Relaxed structures: Ga3Al3P4As2

In Ga3Al3P4As2, every P atom was replaced by N or Sb. Each began in the structure of Ga3Al3P4As2, and the atoms and the lattice relaxed within its symmetry.

Ga3Al3P4As2 (P3m1), relaxed in WC (Quantum ESPRESSO):
{"group": "P3m1", "cell": {"a": 3.908, "c": 19.149}, "sites": [["Al", "1a", 0, 0, 0.5001], ["Al", "1c", "2/3", "1/3", 0.3364], ["Al", "1c", "2/3", "1/3", 0.8367], ["As", "1b", "1/3", "2/3", 0.291], ["As", "1b", "1/3", "2/3", 0.7915], ["Ga", "1a", 0, 0, 0.0003], ["Ga", "1b", "1/3", "2/3", 0.163], ["Ga", "1b", "1/3", "2/3", 0.6635], ["P", "1a", 0, 0, 0.1234], ["P", "1a", 0, 0, 0.6237], ["P", "1c", "2/3", "1/3", 0.4602], ["P", "1c", "2/3", "1/3", 0.9603]]}

Ga3Al3P4As2 (P3m1), relaxed in rMS-RPBEl (VASP):
{"group": "P3m1", "cell": {"a": 3.942, "c": 19.278}, "sites": [["Al", "1a", 0, 0, 0.4999], ["Al", "1c", "2/3", "1/3", 0.3365], ["Al", "1c", "2/3", "1/3", 0.8363], ["As", "1b", "1/3", "2/3", 0.2916], ["As", "1b", "1/3", "2/3", 0.7916], ["Ga", "1a", 0, 0, 0.9999], ["Ga", "1b", "1/3", "2/3", 0.1637], ["Ga", "1b", "1/3", "2/3", 0.6637], ["P", "1a", 0, 0, 0.1235], ["P", "1a", 0, 0, 0.6235], ["P", "1c", "2/3", "1/3", 0.4601], ["P", "1c", "2/3", "1/3", 0.9597]]}

Ga3Al3N4As2 (P3m1), relaxed in r2SCAN (our DFT code):
{"group": "P3m1", "cell": {"a": 3.404, "c": 17.171}, "sites": [["Al", "1a", 0, 0, 0.5016], ["Al", "1c", "2/3", "1/3", 0.36], ["Al", "1c", "2/3", "1/3", 0.8571], ["As", "1b", "1/3", "2/3", 0.2895], ["As", "1b", "1/3", "2/3", 0.7866], ["Ga", "1a", 0, 0, 0.0008], ["Ga", "1b", "1/3", "2/3", 0.1478], ["Ga", "1b", "1/3", "2/3", 0.6457], ["N", "1a", 0, 0, 0.1142], ["N", "1a", 0, 0, 0.6109], ["N", "1c", "2/3", "1/3", 0.4696], ["N", "1c", "2/3", "1/3", 0.9661]]}

Ga3Al3N4As2 (P3m1), relaxed in PBEsol (our DFT code):
{"group": "P3m1", "cell": {"a": 3.38, "c": 17.299}, "sites": [["Al", "1a", 0, 0, 0.5014], ["Al", "1c", "2/3", "1/3", 0.3618], ["Al", "1c", "2/3", "1/3", 0.8584], ["As", "1b", "1/3", "2/3", 0.2883], ["As", "1b", "1/3", "2/3", 0.7852], ["Ga", "1a", 0, 0, 0.001], ["Ga", "1b", "1/3", "2/3", 0.147], ["Ga", "1b", "1/3", "2/3", 0.6444], ["N", "1a", 0, 0, 0.1141], ["N", "1a", 0, 0, 0.6108], ["N", "1c", "2/3", "1/3", 0.4707], ["N", "1c", "2/3", "1/3", 0.9668]]}

Ga3Al3Sb4As2 (P3m1), relaxed in r2SCAN (our DFT code):
{"group": "P3m1", "cell": {"a": 4.236, "c": 20.782}, "sites": [["Al", "1a", 0, 0, 0.5004], ["Al", "1c", "2/3", "1/3", 0.3258], ["Al", "1c", "2/3", "1/3", 0.827], ["As", "1b", "1/3", "2/3", 0.2912], ["As", "1b", "1/3", "2/3", 0.7925], ["Ga", "1a", 0, 0, 0.0006], ["Ga", "1b", "1/3", "2/3", 0.1724], ["Ga", "1b", "1/3", "2/3", 0.6738], ["Sb", "1a", 0, 0, 0.1276], ["Sb", "1a", 0, 0, 0.6287], ["Sb", "1c", "2/3", "1/3", 0.4544], ["Sb", "1c", "2/3", "1/3", 0.9557]]}

Ga3Al3Sb4As2 (P3m1), relaxed in PBEsol (our DFT code):
{"group": "P3m1", "cell": {"a": 4.226, "c": 20.716}, "sites": [["Al", "1a", 0, 0, 0.5005], ["Al", "1c", "2/3", "1/3", 0.3257], ["Al", "1c", "2/3", "1/3", 0.827], ["As", "1b", "1/3", "2/3", 0.2912], ["As", "1b", "1/3", "2/3", 0.7926], ["Ga", "1a", 0, 0, 0.0006], ["Ga", "1b", "1/3", "2/3", 0.1723], ["Ga", "1b", "1/3", "2/3", 0.6738], ["Sb", "1a", 0, 0, 0.1276], ["Sb", "1a", 0, 0, 0.6288], ["Sb", "1c", "2/3", "1/3", 0.4543], ["Sb", "1c", "2/3", "1/3", 0.9557]]}

Ga3Al3Sb4As2 (P3m1), relaxed in WC (Quantum ESPRESSO):
{"group": "P3m1", "cell": {"a": 4.226, "c": 20.71}, "sites": [["Al", "1a", 0, 0, 0.5005], ["Al", "1c", "2/3", "1/3", 0.3259], ["Al", "1c", "2/3", "1/3", 0.8271], ["As", "1b", "1/3", "2/3", 0.2913], ["As", "1b", "1/3", "2/3", 0.7926], ["Ga", "1a", 0, 0, 0.0005], ["Ga", "1b", "1/3", "2/3", 0.1722], ["Ga", "1b", "1/3", "2/3", 0.6736], ["Sb", "1a", 0, 0, 0.1275], ["Sb", "1a", 0, 0, 0.6286], ["Sb", "1c", "2/3", "1/3", 0.4544], ["Sb", "1c", "2/3", "1/3", 0.9556]]}
